Relaxed structures: ZnO

In ZnO, every Zn atom was replaced by Mg or Cd. Each began in the structure of ZnO, and the atoms and the lattice relaxed within its symmetry.

ZnO (R3m), relaxed in N12 (VASP):
{"group": "R3m", "cell": {"a": 3.228, "c": 31.407}, "sites": [["O", "3a", 0, 0, 0.063], ["O", "3a", 0, 0, 0.2294], ["O", "3a", 0, 0, 0.4796], ["O", "3a", 0, 0, 0.6461], ["Zn", "3a", 0, 0, 0.1665], ["Zn", "3a", 0, 0, 0.4167], ["Zn", "3a", 0, 0, 0.583], ["Zn", "3a", 0, 0, 0.9999]]}

ZnO (R3m), relaxed in optB86b-vdW (VASP):
{"group": "R3m", "cell": {"a": 3.249, "c": 31.696}, "sites": [["O", "3a", 0, 0, 0.0628], ["O", "3a", 0, 0, 0.2293], ["O", "3a", 0, 0, 0.4794], ["O", "3a", 0, 0, 0.6461], ["Zn", "3a", 0, 0, 0.1667], ["Zn", "3a", 0, 0, 0.4167], ["Zn", "3a", 0, 0, 0.5833], ["Zn", "3a", 0, 0, 0]]}

ZnO (R3m), relaxed in r2SCAN+rVV10 (our DFT code):
{"group": "R3m", "cell": {"a": 3.216, "c": 31.326}, "sites": [["O", "3a", 0, 0, 0.3539], ["O", "3a", 0, 0, 0.5205], ["O", "3a", 0, 0, 0.7706], ["O", "3a", 0, 0, 0.9371], ["Zn", "3a", 0, 0, 0], ["Zn", "3a", 0, 0, 0.4168], ["Zn", "3a", 0, 0, 0.5833], ["Zn", "3a", 0, 0, 0.8334]]}

ZnO (R3m), relaxed in HSEsol (our DFT code):
{"group": "R3m", "cell": {"a": 3.205, "c": 31.186}, "sites": [["O", "3a", 0, 0, 0.0629], ["O", "3a", 0, 0, 0.2294], ["O", "3a", 0, 0, 0.4795], ["O", "3a", 0, 0, 0.6461], ["Zn", "3a", 0, 0, 0.1666], ["Zn", "3a", 0, 0, 0.4167], ["Zn", "3a", 0, 0, 0.5831], ["Zn", "3a", 0, 0, 0.9999]]}

ZnO (R3m), relaxed in PBEsol+D3(BJ) (SIESTA):
{"group": "R3m", "cell": {"a": 3.199, "c": 31.137}, "sites": [["O", "3a", 0, 0, 0.0628], ["O", "3a", 0, 0, 0.2294], ["O", "3a", 0, 0, 0.4795], ["O", "3a", 0, 0, 0.6461], ["Zn", "3a", 0, 0, 0.1667], ["Zn", "3a", 0, 0, 0.4168], ["Zn", "3a", 0, 0, 0.5832], ["Zn", "3a", 0, 0, 0.9999]]}

MgO (R3m), relaxed in optB86b-vdW (VASP):
{"group": "R3m", "cell": {"a": 3.261, "c": 31.304}, "sites": [["Mg", "3a", 0, 0, 0.1662], ["Mg", "3a", 0, 0, 0.4168], ["Mg", "3a", 0, 0, 0.5824], ["Mg", "3a", 0, 0, 0.9997], ["O", "3a", 0, 0, 0.0635], ["O", "3a", 0, 0, 0.2294], ["O", "3a", 0, 0, 0.4801], ["O", "3a", 0, 0, 0.6462]]}

MgO (R3m), relaxed in r2SCAN+rVV10 (our DFT code):
{"group": "R3m", "cell": {"a": 3.242, "c": 31.106}, "sites": [["Mg", "3a", 0, 0, 0.0003], ["Mg", "3a", 0, 0, 0.4176], ["Mg", "3a", 0, 0, 0.5831], ["Mg", "3a", 0, 0, 0.8339], ["O", "3a", 0, 0, 0.3538], ["O", "3a", 0, 0, 0.5199], ["O", "3a", 0, 0, 0.7706], ["O", "3a", 0, 0, 0.9365]]}

MgO (R3m), relaxed in HSEsol (our DFT code):
{"group": "R3m", "cell": {"a": 3.23, "c": 30.973}, "sites": [["Mg", "3a", 0, 0, 0.0003], ["Mg", "3a", 0, 0, 0.4177], ["Mg", "3a", 0, 0, 0.5831], ["Mg", "3a", 0, 0, 0.8339], ["O", "3a", 0, 0, 0.3538], ["O", "3a", 0, 0, 0.5199], ["O", "3a", 0, 0, 0.7706], ["O", "3a", 0, 0, 0.9364]]}

MgO (R3m), relaxed in PBEsol+D3(BJ) (SIESTA):
{"group": "R3m", "cell": {"a": 3.262, "c": 31.181}, "sites": [["Mg", "3a", 0, 0, 0.0003], ["Mg", "3a", 0, 0, 0.4178], ["Mg", "3a", 0, 0, 0.5832], ["Mg", "3a", 0, 0, 0.834], ["O", "3a", 0, 0, 0.3538], ["O", "3a", 0, 0, 0.5198], ["O", "3a", 0, 0, 0.7706], ["O", "3a", 0, 0, 0.9363]]}

CdO (R3m), relaxed in N12 (VASP):
{"group": "R3m", "cell": {"a": 3.604, "c": 34.836}, "sites": [["Cd", "3a", 0, 0, 0.0001], ["Cd", "3a", 0, 0, 0.4171], ["Cd", "3a", 0, 0, 0.5834], ["Cd", "3a", 0, 0, 0.8337], ["O", "3a", 0, 0, 0.3538], ["O", "3a", 0, 0, 0.5203], ["O", "3a", 0, 0, 0.7706], ["O", "3a", 0, 0, 0.9368]]}

CdO (R3m), relaxed in optB86b-vdW (VASP):
{"group": "R3m", "cell": {"a": 3.628, "c": 35.002}, "sites": [["Cd", "3a", 0, 0, 0.0002], ["Cd", "3a", 0, 0, 0.4171], ["Cd", "3a", 0, 0, 0.5835], ["Cd", "3a", 0, 0, 0.8337], ["O", "3a", 0, 0, 0.3537], ["O", "3a", 0, 0, 0.5202], ["O", "3a", 0, 0, 0.7705], ["O", "3a", 0, 0, 0.9368]]}

CdO (R3m), relaxed in r2SCAN+rVV10 (our DFT code):
{"group": "R3m", "cell": {"a": 3.597, "c": 34.511}, "sites": [["Cd", "3a", 0, 0, 0.1661], ["Cd", "3a", 0, 0, 0.4164], ["Cd", "3a", 0, 0, 0.5827], ["Cd", "3a", 0, 0, 0.9997], ["O", "3a", 0, 0, 0.0634], ["O", "3a", 0, 0, 0.2296], ["O", "3a", 0, 0, 0.4799], ["O", "3a", 0, 0, 0.6464]]}

CdO (R3m), relaxed in HSEsol (our DFT code):
{"group": "R3m", "cell": {"a": 3.568, "c": 34.394}, "sites": [["Cd", "3a", 0, 0, 0.1662], ["Cd", "3a", 0, 0, 0.4165], ["Cd", "3a", 0, 0, 0.5828], ["Cd", "3a", 0, 0, 0.9998], ["O", "3a", 0, 0, 0.0633], ["O", "3a", 0, 0, 0.2295], ["O", "3a", 0, 0, 0.4798], ["O", "3a", 0, 0, 0.6463]]}

CdO (R3m), relaxed in PBEsol+D3(BJ) (SIESTA):
{"group": "R3m", "cell": {"a": 3.59, "c": 33.726}, "sites": [["Cd", "3a", 0, 0, 0.1656], ["Cd", "3a", 0, 0, 0.416], ["Cd", "3a", 0, 0, 0.582], ["Cd", "3a", 0, 0, 0.9991], ["O", "3a", 0, 0, 0.064], ["O", "3a", 0, 0, 0.2302], ["O", "3a", 0, 0, 0.4806], ["O", "3a", 0, 0, 0.6469]]}

MgO (R3m), held on the lattice of ZnO, relaxed in optB86b-vdW (VASP):
{"group": "R3m", "cell": {"a": 3.249, "c": 31.696}, "sites": [["Mg", "3a", 0, 0, 0], ["Mg", "3a", 0, 0, 0.1665], ["Mg", "3a", 0, 0, 0.4171], ["Mg", "3a", 0, 0, 0.5827], ["O", "3a", 0, 0, 0.0632], ["O", "3a", 0, 0, 0.2292], ["O", "3a", 0, 0, 0.4797], ["O", "3a", 0, 0, 0.6459]]}

MgO (R3m), held on the lattice of ZnO, relaxed in r2SCAN+rVV10 (our DFT code):
{"group": "R3m", "cell": {"a": 3.216, "c": 31.326}, "sites": [["Mg", "3a", 0, 0, 0], ["Mg", "3a", 0, 0, 0.4173], ["Mg", "3a", 0, 0, 0.583], ["Mg", "3a", 0, 0, 0.8336], ["O", "3a", 0, 0, 0.354], ["O", "3a", 0, 0, 0.5202], ["O", "3a", 0, 0, 0.7708], ["O", "3a", 0, 0, 0.9368]]}

MgO (R3m), held on the lattice of ZnO, relaxed in HSEsol (our DFT code):
{"group": "R3m", "cell": {"a": 3.205, "c": 31.189}, "sites": [["Mg", "3a", 0, 0, 0], ["Mg", "3a", 0, 0, 0.4173], ["Mg", "3a", 0, 0, 0.583], ["Mg", "3a", 0, 0, 0.8336], ["O", "3a", 0, 0, 0.354], ["O", "3a", 0, 0, 0.5202], ["O", "3a", 0, 0, 0.7708], ["O", "3a", 0, 0, 0.9367]]}

MgO (R3m), held on the lattice of ZnO, relaxed in PBEsol+D3(BJ) (SIESTA):
{"group": "R3m", "cell": {"a": 3.198, "c": 31.149}, "sites": [["Mg", "3a", 0, 0, 0.1664], ["Mg", "3a", 0, 0, 0.417], ["Mg", "3a", 0, 0, 0.5827], ["Mg", "3a", 0, 0, 0], ["O", "3a", 0, 0, 0.0632], ["O", "3a", 0, 0, 0.2292], ["O", "3a", 0, 0, 0.4798], ["O", "3a", 0, 0, 0.6459]]}
